Relaxed structures: Ag2CuSn

In Ag2CuSn, every Cu atom was replaced by Pd or Au. Each began in the structure of Ag2CuSn, and the atoms and the lattice relaxed within its symmetry.

Ag2PdSn (P3m1), relaxed in r2SCAN (VASP):
{"group": "P3m1", "cell": {"a": 3.105, "c": 8.917}, "sites": [["Ag", "1a", 0, 0, 0.2562], ["Ag", "1b", "1/3", "2/3", 0.5074], ["Pd", "1a", 0, 0, 0.7542], ["Sn", "1b", "1/3", "2/3", 0.9821]]}

Ag2AuSn (P3m1), relaxed in r2SCAN (VASP):
{"group": "P3m1", "cell": {"a": 3.108, "c": 9.375}, "sites": [["Ag", "1a", 0, 0, 0.2646], ["Ag", "1b", "1/3", "2/3", 0.5012], ["Au", "1a", 0, 0, 0.74], ["Sn", "1b", "1/3", "2/3", 0.9941]]}

Ag2AuSn (P3m1), relaxed in PBEsol (VASP):
{"group": "P3m1", "cell": {"a": 3.064, "c": 9.278}, "sites": [["Ag", "1a", 0, 0, 0.2631], ["Ag", "1b", "1/3", "2/3", 0.5004], ["Au", "1a", 0, 0, 0.7398], ["Sn", "1b", "1/3", "2/3", 0.9967]]}

Ag2AuSn (P3m1), held on the lattice of Ag2CuSn, relaxed in r2SCAN (VASP):
{"group": "P3m1", "cell": {"a": 3.066, "c": 8.906}, "sites": [["Ag", "1a", 0, 0, 0.2602], ["Ag", "1b", "1/3", "2/3", 0.4996], ["Au", "1a", 0, 0, 0.7426], ["Sn", "1b", "1/3", "2/3", 0.9976]]}

Ag2AuSn (P3m1), held on the lattice of Ag2CuSn, relaxed in PBEsol (VASP):
{"group": "P3m1", "cell": {"a": 3.031, "c": 8.811}, "sites": [["Ag", "1a", 0, 0, 0.2595], ["Ag", "1b", "1/3", "2/3", 0.4991], ["Au", "1a", 0, 0, 0.7425], ["Sn", "1b", "1/3", "2/3", 0.9989]]}
